Computed properties of BaPb7Si4O16 (Pm)

This crystal was derived from Ba2SiO4 (Pnma) by replacing 87.5% of the Ba by Pb in an ordered pattern.

We optimised the atoms and lattice with plane-wave r2SCAN in VASP, keeping the symmetry. We then ran the hybrid HSE06 (VASP) on the result.

Computing times, on virtual CPUs of a shared Intel Xeon server
Method | k-points | One run
r2SCAN (VASP) | 3×4×2 | not given
r2SCAN (GPAW) | 3×4×2 | 37 min on 8 CPUs
SCAN+rVV10 (VASP) | 3×4×2 | not given
HSE06 (VASP) | 2×2×1 | not given
One run is the wall time to compute the 28-atom cell from scratch, at fixed geometry with those k-points, plus any analysis of its bands, orbitals and charges, which differs between methods.

A machine-learned potential finds that this structure, once disturbed, distorts and gains at least 6 meV per atom. Spin-orbit coupling is left out of the properties listed below, though the crystal holds Pb.

Property | r2SCAN | HSE06
Band gap (eV) | 3.52 | 4.23
Formation energy (eV/atom) | −2.225 | n/a
Volume per atom (Å³) | 15.57 | n/a
Harmonic-mean electron mass (m_e) | 0.731 | n/a

In r2SCAN the gap is indirect; the valence edge is mainly O p and Pb s.

At 0 K, the machine-learned potential MACE-MPA-0 finds it unstable, with imaginary vibration at the zone centre (down to 59i cm⁻¹).

Monoclinic, Pm (No. 6), with a = 7.451 Å, b = 5.556 Å, c = 10.531 Å, β = 90.6°
O 1a (0.741, 0, 0.9182), 1b (0.258, 1/2, 0.0823), 1b (0.760, 1/2, 0.4213), 1a (0.213, 0, 0.5695), 1a (0.008, 0, 0.0984), 1b (0.978, 1/2, 0.9134), 1b (0.493, 1/2, 0.6016), 1a (0.513, 0, 0.4285), 2c (0.704, 0.247, 0.1281), 2c (0.278, 0.252, 0.8720), 2c (0.796, 0.251, 0.6304), 2c (0.222, 0.250, 0.3589)
Si 1a (0.793, 0, 0.0710), 1b (0.195, 1/2, 0.9310), 1b (0.709, 1/2, 0.5731), 1a (0.294, 0, 0.4247)
Ba 1a (0.499, 0, 0.7166)
Pb 1b (0.523, 1/2, 0.2726), 1b (0.024, 1/2, 0.2232), 1a (0.996, 0, 0.7784), 1a (0.817, 0, 0.4450), 1b (0.195, 1/2, 0.5499), 1b (0.684, 1/2, 0.9450), 1a (0.306, 0, 0.0575)